GaAl2Br9 (P-3m1)

This crystal was built from GaAl2F9 (P3; itself made from AlF3 by substitution) by replacing F by Br.

Method
Structure relaxed by PBE in the program VASP. Relaxed separately: the machine-learned potential PET-MAD-S 1.6.

Computing times, on virtual CPUs of a shared server
Method | k-points | One run
PBE (VASP) | 5×5×4 | 2.5 min on 2 CPUs
PET-MAD-S 1.6 | n/a | 1.3 s on 1 CPU
One run is the wall time to compute the 12-atom cell from scratch, at fixed geometry with those k-points, plus any analysis of its bands, orbitals and charges, which differs between methods.

A machine-learned potential finds that this structure, once disturbed, distorts and gains at least 325 meV per atom. The density of states is a broadened average over interpolated bands, and can be 20% or more from the value at the Fermi level itself. The orbitals' densities at the program's own Fermi level add up to more than the PBE density of states. Two such values in three are over 10% too low, and some by half. The formation energy's elemental references include the Br2 molecule.

Structure
The crystal is trigonal, P-3m1 (No. 164), with a = 7.249 Å, c = 8.879 Å. Its sites are Br 6i (0.1705, 0.3411, 0.332), 3e (0, 1/2, 0); Al 2d (1/3, 2/3, 0.165); Ga 1b (0, 0, 1/2).

Stability
At 0 K, PET-MAD-S 1.6 finds it unstable, with imaginary vibration at the zone centre (down to 109i cm⁻¹).

Properties
Property | Method and value
Formation energy (eV/atom) | PBE gives −0.743, PET-MAD-S 1.6 gives −0.894
Volume per atom (Å³) | PBE gives 33.68, PET-MAD-S 1.6 gives 32.13
Density of states within 0.4 eV of E_F (states/eV per atom) | PBE gives 0.32

It has no band gap in PBE, and the states at the Fermi level are mainly Br p.